Relaxed structures: Sn5Cu3O8

Biaxial strain was applied to Sn5Cu3O8 in the (001) plane. Positive strain is tensile. Indices refer to the conventional cell of the ordered crystal (P4mm). The atoms and the rest of the lattice relaxed, so that the only stress is the imposed one.

Sn5Cu3O8 (P4mm), -0.75% biaxial strain in the (001) plane, relaxed in rev-vdW-DF2 (VASP):
{"group": "P4mm", "cell": {"a": 3.806, "c": 18.115}, "sites": [["Cu", "1a", 0, 0, 0.4811], ["Cu", "1a", 0, 0, 0.7729], ["Cu", "1b", 0.5, 0.5, 0.5333], ["O", "2c", 0, 0.5, 0.2604], ["O", "2c", 0, 0.5, 0.5061], ["O", "2c", 0, 0.5, 0.7521], ["O", "2c", 0, 0.5, 0.9927], ["Sn", "1a", 0, 0, 0.0565], ["Sn", "1a", 0, 0, 0.3249], ["Sn", "1b", 0.5, 0.5, 0.1949], ["Sn", "1b", 0.5, 0.5, 0.6878], ["Sn", "1b", 0.5, 0.5, 0.9261]]}

Sn5Cu3O8 (P4mm), -1.5% biaxial strain in the (001) plane, relaxed in rev-vdW-DF2 (VASP):
{"group": "P4mm", "cell": {"a": 3.777, "c": 18.253}, "sites": [["Cu", "1a", 0, 0, 0.4795], ["Cu", "1a", 0, 0, 0.7731], ["Cu", "1b", 0.5, 0.5, 0.5344], ["O", "2c", 0, 0.5, 0.2608], ["O", "2c", 0, 0.5, 0.5059], ["O", "2c", 0, 0.5, 0.7513], ["O", "2c", 0, 0.5, 0.9931], ["Sn", "1a", 0, 0, 0.057], ["Sn", "1a", 0, 0, 0.3251], ["Sn", "1b", 0.5, 0.5, 0.1952], ["Sn", "1b", 0.5, 0.5, 0.687], ["Sn", "1b", 0.5, 0.5, 0.9266]]}

Sn5Cu3O8 (P4mm), -2.25% biaxial strain in the (001) plane, relaxed in rev-vdW-DF2 (VASP):
{"group": "P4mm", "cell": {"a": 3.748, "c": 18.389}, "sites": [["Cu", "1a", 0, 0, 0.4778], ["Cu", "1a", 0, 0, 0.7734], ["Cu", "1b", 0.5, 0.5, 0.5355], ["O", "2c", 0, 0.5, 0.2612], ["O", "2c", 0, 0.5, 0.5057], ["O", "2c", 0, 0.5, 0.7507], ["O", "2c", 0, 0.5, 0.9933], ["Sn", "1a", 0, 0, 0.0574], ["Sn", "1a", 0, 0, 0.3255], ["Sn", "1b", 0.5, 0.5, 0.1955], ["Sn", "1b", 0.5, 0.5, 0.6862], ["Sn", "1b", 0.5, 0.5, 0.9269]]}

Sn5Cu3O8 (P4mm), -2.25% biaxial strain in the (001) plane, other dimensions held, relaxed in rev-vdW-DF2 (VASP):
{"group": "P4mm", "cell": {"a": 3.748, "c": 17.978}, "sites": [["Cu", "1a", 0, 0, 0.4776], ["Cu", "1a", 0, 0, 0.7773], ["Cu", "1b", 0.5, 0.5, 0.5363], ["O", "2c", 0, 0.5, 0.2591], ["O", "2c", 0, 0.5, 0.506], ["O", "2c", 0, 0.5, 0.754], ["O", "2c", 0, 0.5, 0.9922], ["Sn", "1a", 0, 0, 0.0571], ["Sn", "1a", 0, 0, 0.3246], ["Sn", "1b", 0.5, 0.5, 0.1922], ["Sn", "1b", 0.5, 0.5, 0.6883], ["Sn", "1b", 0.5, 0.5, 0.9242]]}
